Orthorhombic Ti3Ir2NiGa2Si from first principles

This crystal was derived from Ti3Ir2NiGa3 (P-62m) by replacing 33.3% of the Ga by Si in an ordered pattern.

r2SCAN: meta-GGA DFT (our DFT code), gave the structure
MACE-MPA-0: machine-learned potential, relaxed for itself
HSE06: hybrid DFT (our DFT code), relaxed for itself

Computing times, on virtual CPUs of a shared AMD EPYC server
Method | k-points | One run
r2SCAN (our DFT code) | 5×5×10 | 1.7 min on 1 CPU
MVS (VASP) | 5×5×10 | not given
r2SCAN+rVV10 (our DFT code) | 5×5×10 | 56 s on 1 CPU
HSE06 (our DFT code) | 5×5×10 | 83 s on 6 CPUs
MACE-MPA-0 | n/a | under 1 s on 1 CPU
One run is the wall time to compute the 9-atom cell from scratch, at fixed geometry with those k-points, plus any analysis of its bands, orbitals and charges, which differs between methods.

The properties listed below are for a state with no moment on Ni.

Orthorhombic, Amm2 (No. 38), with a = 2.977 Å, b = 12.198 Å, c = 7.079 Å
Ti 2a (0, 0, 0.378), 4d (0, 0.3097, 0.313)
Ni 2a (0, 0, 0.983)
Si 2b (1/2, 0, 0.728)
Ga 4e (1/2, 0.1358, 0.137)
Ir 4e (1/2, 0.3369, 0.005)

Property | r2SCAN | MACE-MPA-0 | HSE06
Formation energy (eV/atom) | −0.829 | −0.775 | −0.900
Volume per atom (Å³) | 14.28 | 14.44 | 14.18
Bulk modulus (GPa) | 194 | 148 | n/a
Shear modulus (GPa) | 97 | 67 | n/a
Debye temperature from elasticity (K) | 432 | 359 | n/a

It has no band gap in r2SCAN.

At 0 K, PBEsol in our DFT code finds no imaginary vibration at the zone centre. Its r2SCAN energy of mixing from Ti3Ir2NiGa3 and Ti3Ir2NiSi3 in the P-62m structure is −21 meV/atom.